Relaxed structures: ZrNF

In ZrNF, every Zr atom was replaced by Ti or Sn. Each began in the structure of ZrNF, and the atoms and the lattice relaxed within its symmetry.

SnNF (F-43m), relaxed in PBEsol (VASP):
{"group": "F-43m", "cell": {"a": 5.228}, "sites": [["F", "4c", 0.25, 0.25, 0.25], ["N", "4d", 0.25, 0.25, 0.75], ["Sn", "4a", 0, 0, 0]]}

TiNF (F-43m), held on the lattice of ZrNF, relaxed in PBEsol (VASP):
{"group": "F-43m", "cell": {"a": 5.153}, "sites": [["F", "4d", 0.25, 0.25, 0.75], ["N", "4c", 0.25, 0.25, 0.25], ["Ti", "4a", 0, 0, 0]]}
